Relaxed structures: CdZn2Se3

The amount of Al in CdZn2Se3 was varied, by putting it in place of one Zn atom (site 2 of 2) in cells of 24 and 12 atoms. In each cell the atoms and the lattice relaxed.

Al substituting for Zn (site 2 of 2) in CdZn2Se3 (P3m1), 12.5% Al, relaxed in PBE (GPAW):
{"group": "P3m1", "cell": {"a": 8.365, "c": 10.279}, "sites": [["Al", "1a", 0, 0, 0.6726], ["Cd", "1b", "1/3", "2/3", 0.3336], ["Cd", "3d", 0.3307, 0.1654, 0.335], ["Se", "1a", 0, 0, 0.9123], ["Se", "1b", "1/3", "2/3", 0.5952], ["Se", "1c", "2/3", "1/3", 0.2377], ["Se", "3d", 0.1664, 0.3328, 0.2317], ["Se", "3d", 0.3287, 0.1644, 0.5994], ["Se", "3d", 0.5007, 0.0014, 0.9177], ["Zn", "1c", "2/3", "1/3", 0.9953], ["Zn", "3d", 0.0066, 0.5033, 0.6768], ["Zn", "3d", 0.1691, 0.3382, 0.9905]]}

Al substituting for Zn (site 2 of 2) in CdZn2Se3 (P3m1), 25% Al, relaxed in PBE (GPAW):
12
Lattice="4.2245 0 0 -2.1123 3.6586 0 0 0 20.321" pbc="T T T"
Se 0 0 2.398
Cd 0 2.439 3.369
Se 0 2.439 6.141
Al 2.112 1.22 6.841
Se 2.112 1.22 9.308
Zn 0 0 10.079
Se 0 0 12.533
Cd 0 2.439 13.58
Se 0 2.439 16.242
Zn 2.112 1.22 16.987
Se 2.112 1.22 19.486
Zn 0 0 20.202
